Crystal record: ZrSn2PtTe8 (C2/m)

ZrSn2PtTe8 was derived from ZrSn2PtS8 (C2/m; itself made from SnS2 by substitution) by replacing S by Te.

Method
VASP relaxed the cell in r2SCAN, with PBE PAW potentials (Zr_sv, Sn_d, Te, Pt), a 450 eV cutoff, Gaussian smearing of 0.1 eV. A copy was also relaxed with PBEsol (VASP) and the machine-learned potential PET-OMAD-S.

Computing times, on virtual CPUs of a shared Intel Xeon server
Method | k-points | One run
r2SCAN (VASP) | 5×5×6 | not given
r2SCAN (GPAW) | 5×5×6 | 11 min on 8 CPUs
PBEsol (VASP) | 5×5×6 | not given
rSCAN (VASP) | 5×5×6 | not given
HSEsol (VASP) | 3×3×3 | not given
PET-OMAD-S | n/a | under 1 s on 1 CPU
One run is the wall time to compute the 12-atom cell from scratch, at fixed geometry with those k-points, plus any analysis of its bands, orbitals and charges, which differs between methods.

A machine-learned potential finds that this structure, once disturbed, distorts and gains at least 10 meV per atom. The density of states is a broadened average over interpolated bands, and can be 20% or more from the value at the Fermi level itself.

Properties
Property | r2SCAN | PBEsol | PET-OMAD-S
Formation energy (eV/atom) | −0.382 | −0.300 | −0.303
Volume per atom (Å³) | 32.57 | 30.30 | 29.84
Bulk modulus (GPa) | n/a | n/a | 28
Density of states within 0.4 eV of E_F (states/eV per atom) | 0.42 | 0.49 | n/a

It has no band gap in r2SCAN, and the states at the Fermi level are mainly Te p.

Stability
At 0 K, PET-OMAD-S finds it unstable, with imaginary vibration at the zone centre (down to 77i cm⁻¹).

Structure
The crystal is monoclinic (C2/m). Its primitive cell in POSCAR format:
ZrSn2PtTe8
1.0
7.1439 -4.1883 0.2201
7.1439 4.1883 0.2201
-4.5597 0 6.3901
Te Zr Sn Pt
8 1 2 1
Direct
0.2422 0.2422 0.7658
0.2447 0.7559 0.2344
0.2278 0.2278 0.2151
0.7559 0.2447 0.2344
0.7578 0.7578 0.2342
0.7553 0.2441 0.7656
0.7722 0.7722 0.7849
0.2441 0.7553 0.7656
0 0 0.5
0 0.5 0.5
0.5 0 0.5
0 0 0